Relaxed structures: V3Au

A uniaxial stress strained V3Au along [110]. Positive strain is tensile. The atoms and the rest of the lattice relaxed, so that the only stress is the imposed one.

V3Au (Pm-3n), -2% uniaxial strain along [110], relaxed in r2SCAN (VASP):
{"group": "Cccm", "cell": {"a": 6.714, "b": 6.934, "c": 4.856}, "sites": [["Au", "4e", 0.25, 0.25, 0], ["V", "4b", 0, 0.5, 0.25], ["V", "8l", 0.1277, 0.1233, 0.5]]}

V3Au (Pm-3n), -2% uniaxial strain along [110], relaxed in PBEsol (Quantum ESPRESSO):
{"group": "Cccm", "cell": {"a": 6.66, "b": 6.879, "c": 4.819}, "sites": [["Au", "4e", 0.25, 0.25, 0], ["V", "4b", 0, 0.5, 0.25], ["V", "8l", 0.1283, 0.1232, 0.5]]}

V3Au (Pm-3n), -1% uniaxial strain along [110], relaxed in r2SCAN (VASP):
{"group": "Cccm", "cell": {"a": 6.783, "b": 6.892, "c": 4.85}, "sites": [["Au", "4e", 0.25, 0.25, 0], ["V", "4b", 0, 0.5, 0.25], ["V", "8l", 0.1263, 0.1242, 0.5]]}

V3Au (Pm-3n), -1% uniaxial strain along [110], relaxed in PBEsol (Quantum ESPRESSO):
{"group": "Cccm", "cell": {"a": 6.728, "b": 6.837, "c": 4.812}, "sites": [["Au", "4e", 0.25, 0.25, 0], ["V", "4b", 0, 0.5, 0.25], ["V", "8l", 0.1267, 0.1241, 0.5]]}

V3Au (Pm-3n), +1% uniaxial strain along [110], relaxed in r2SCAN (VASP):
{"group": "Cccm", "cell": {"a": 6.812, "b": 6.92, "c": 4.838}, "sites": [["Au", "4e", 0.25, 0.25, 0], ["V", "4b", 0, 0.5, 0.25], ["V", "8l", 0.1258, 0.1238, 0.5]]}

V3Au (Pm-3n), +1% uniaxial strain along [110], relaxed in PBEsol (Quantum ESPRESSO):
{"group": "Cccm", "cell": {"a": 6.756, "b": 6.864, "c": 4.799}, "sites": [["Au", "4e", 0.25, 0.25, 0], ["V", "4b", 0, 0.5, 0.25], ["V", "8l", 0.1261, 0.1235, 0.5]]}

V3Au (Pm-3n), +2% uniaxial strain along [110], relaxed in r2SCAN (VASP):
{"group": "Cccm", "cell": {"a": 6.774, "b": 6.988, "c": 4.832}, "sites": [["Au", "4e", 0.25, 0.25, 0], ["V", "4b", 0, 0.5, 0.25], ["V", "8l", 0.1267, 0.1225, 0.5]]}

V3Au (Pm-3n), +2% uniaxial strain along [110], relaxed in PBEsol (Quantum ESPRESSO):
{"group": "Cccm", "cell": {"a": 6.718, "b": 6.932, "c": 4.792}, "sites": [["Au", "4e", 0.25, 0.25, 0], ["V", "4b", 0, 0.5, 0.25], ["V", "8l", 0.1271, 0.1221, 0.5]]}

V3Au (Pm-3n), +2% uniaxial strain along [110], other dimensions held, relaxed in r2SCAN (VASP):
{"group": "Cccm", "cell": {"a": 6.851, "b": 6.988, "c": 4.845}, "sites": [["Au", "4e", 0.25, 0.25, 0], ["V", "4b", 0, 0.5, 0.25], ["V", "8l", 0.1257, 0.1231, 0.5]]}

V3Au (Pm-3n), +2% uniaxial strain along [110], other dimensions held, relaxed in PBEsol (Quantum ESPRESSO):
{"group": "Cccm", "cell": {"a": 6.796, "b": 6.932, "c": 4.806}, "sites": [["Au", "4e", 0.25, 0.25, 0], ["V", "4b", 0, 0.5, 0.25], ["V", "8l", 0.126, 0.1227, 0.5]]}
